Relaxed structures: Al4C3

In Al4C3, every Al atom was replaced by Ga or In. Each began in the structure of Al4C3, and the atoms and the lattice relaxed within its symmetry.

Al4C3 (R-3m), relaxed in r2SCAN (VASP):
{"group": "R-3m", "cell": {"a": 3.334, "c": 24.924}, "sites": [["Al", "6c", 0, 0, 0.1302], ["Al", "6c", 0, 0, 0.2935], ["C", "3a", 0, 0, 0], ["C", "6c", 0, 0, 0.2167]]}

Ga4C3 (R-3m), relaxed in r2SCAN (VASP):
{"group": "R-3m", "cell": {"a": 3.375, "c": 26.308}, "sites": [["C", "3a", 0, 0, 0], ["C", "6c", 0, 0, 0.2191], ["Ga", "6c", 0, 0, 0.1267], ["Ga", "6c", 0, 0, 0.2944]]}

Ga4C3 (R-3m), relaxed in SOGGA (VASP):
{"group": "R-3m", "cell": {"a": 3.358, "c": 26.077}, "sites": [["C", "3a", 0, 0, 0], ["C", "6c", 0, 0, 0.2188], ["Ga", "6c", 0, 0, 0.127], ["Ga", "6c", 0, 0, 0.2944]]}

In4C3 (R-3m), relaxed in r2SCAN (VASP):
{"group": "R-3m", "cell": {"a": 3.749, "c": 29.343}, "sites": [["C", "3a", 0, 0, 0], ["C", "6c", 0, 0, 0.2184], ["In", "6c", 0, 0, 0.1264], ["In", "6c", 0, 0, 0.294]]}

In4C3 (R-3m), relaxed in SOGGA (VASP):
{"group": "R-3m", "cell": {"a": 3.72, "c": 28.968}, "sites": [["C", "3a", 0, 0, 0], ["C", "6c", 0, 0, 0.218], ["In", "6c", 0, 0, 0.1268], ["In", "6c", 0, 0, 0.2939]]}

Ga4C3 (R-3m), held on the lattice of Al4C3, relaxed in r2SCAN (VASP):
{"group": "R-3m", "cell": {"a": 3.334, "c": 24.924}, "sites": [["C", "3a", 0, 0, 0], ["C", "6c", 0, 0, 0.218], ["Ga", "6c", 0, 0, 0.1279], ["Ga", "6c", 0, 0, 0.2946]]}

Ga4C3 (R-3m), held on the lattice of Al4C3, relaxed in PBEsol (VASP):
{"group": "R-3m", "cell": {"a": 3.339, "c": 24.986}, "sites": [["C", "3a", 0, 0, 0], ["C", "6c", 0, 0, 0.2179], ["Ga", "6c", 0, 0, 0.1276], ["Ga", "6c", 0, 0, 0.2946]]}

Ga4C3 (R-3m), held on the lattice of Al4C3, relaxed in SOGGA (VASP):
{"group": "R-3m", "cell": {"a": 3.335, "c": 24.948}, "sites": [["C", "3a", 0, 0, 0], ["C", "6c", 0, 0, 0.2179], ["Ga", "6c", 0, 0, 0.1277], ["Ga", "6c", 0, 0, 0.2946]]}
